Trigonal Li2Ag4Se3 from first principles

This crystal was built from Li2Ag4O3 (P-3m1; itself made from Ag2O by substitution) by replacing O by Se.

We optimised the atoms and lattice with plane-wave PBE+D3(BJ) in Quantum ESPRESSO, keeping the symmetry. For comparison we relaxed it with LDA (VASP).

Computing times, on virtual CPUs of a shared server
Method | k-points | One run
PBE+D3(BJ) (Quantum ESPRESSO) | 10×10×2 | 5 min on 8 CPUs
LDA (VASP) | 10×10×2 | not given
r2SCAN+D3(BJ) (VASP) | 10×10×2 | not given
One run is the wall time to compute the 9-atom cell from scratch, at fixed geometry with those k-points, plus any analysis of its bands, orbitals and charges, which differs between methods.

The cell's proportions changed by 62% as it relaxed. A machine-learned potential finds that this structure, once disturbed, distorts and gains at least 158 meV per atom. The density of states is a broadened average over interpolated bands, and can be 20% or more from the value at the Fermi level itself. The orbitals' densities at the program's own Fermi level add up to more than the PBE+D3(BJ) density of states. Two such values in three are over 10% too low, and some by half.

Method | Formation energy (eV/atom) | Volume per atom (Å³) | Density of states at E_F (states/eV per atom)
PBE+D3(BJ) | −0.268 | 18.70 | 0.14
LDA | n/a | 18.10 | 0.15

It has no band gap in PBE+D3(BJ).

The crystal is trigonal (P-3m1). Its primitive cell in fractional coordinates:
a, b, c = 4.127, 4.127, 11.413 Å; α, β, γ = 90°, 90°, 120°
Li 0.3333 0.6667 0.921
Li 0.6667 0.3333 0.079
Se 0 0 0.6769
Se 0 0 0
Se 0 0 0.3231
Ag 0.6667 0.3333 0.7889
Ag 0.3333 0.6667 0.2111
Ag 0.6667 0.3333 0.434
Ag 0.3333 0.6667 0.566